Relaxed structures: RhPb2

Films of RhPb2 with (101) faces were cut to different thicknesses. Each has the bulk's composition, and bare surfaces. The in-plane lattice was held at the bulk's, and all atoms relaxed.

RhPb2 (I4/mcm), relaxed in r2SCAN (VASP):
{"group": "I4/mcm", "cell": {"a": 6.73, "c": 5.897}, "sites": [["Pb", "8h", 0.1657, 0.3343, 0], ["Rh", "4a", 0, 0, 0.25]]}

The (101) surface of RhPb2 (I4/mcm), 4.4 Å film, relaxed in r2SCAN (VASP):
6
Lattice="5.5981 -0.0029 0 -1.55 5.3793 0 0 0 15.9426" pbc="T T F"
Pb 1.914 4.45 6.427
Pb -0.523 2.013 7.092
Rh -0.978 4.837 7.103
Rh 0.974 3.591 8.84
Pb 2.069 1.035 8.851
Pb 3.679 3.975 9.516

The (101) surface of RhPb2 (I4/mcm), 6.6 Å film, relaxed in r2SCAN (VASP):
9
Lattice="5.5981 -0.0029 0 -1.55 5.3793 0 0 0 18.1379" pbc="T T F"
Pb 1.908 4.257 6.554
Pb 4.974 2.002 6.994
Rh -1.009 4.783 7.181
Pb 2.192 1.183 8.494
Rh 0.713 3.554 9.069
Pb 3.624 4.317 9.644
Rh 2.371 2.238 10.957
Pb -0.406 1.84 11.144
Pb 1.059 4.896 11.584

The (101) surface of RhPb2 (I4/mcm), 8.8 Å film, relaxed in r2SCAN (VASP):
12
Lattice="5.5981 -0.0029 0 -1.55 5.3793 0 0 0 20.3331" pbc="T T F"
Pb 1.921 4.398 6.535
Pb -0.524 2.107 6.957
Rh -0.891 4.893 7.145
Pb 2.264 1.254 8.595
Rh 0.762 3.636 9.124
Pb 3.547 4.351 9.505
Pb -0.456 1.746 10.828
Rh 2.329 2.461 11.209
Pb 0.828 4.843 11.738
Rh 3.982 1.204 13.188
Pb 3.615 3.989 13.376
Pb 1.17 1.699 13.798

The (101) surface of RhPb2 (I4/mcm), 11.0 Å film, relaxed in r2SCAN (VASP):
15
Lattice="5.5981 -0.0029 0 -1.55 5.3793 0 0 0 22.5283" pbc="T T F"
Pb 1.87 4.399 6.52
Pb -0.574 2.046 6.94
Rh -0.946 4.823 7.122
Pb 2.212 1.22 8.566
Rh 0.719 3.56 9.119
Pb 3.487 4.273 9.47
Pb 5.099 1.683 10.884
Rh 2.257 2.383 11.264
Pb 0.799 4.92 11.645
Pb 3.734 4.088 13.058
Rh 3.813 1.23 13.409
Pb 1.152 2.018 13.962
Rh 3.938 5.358 15.406
Pb 1.166 4.949 15.588
Pb 4.301 2.568 16.008
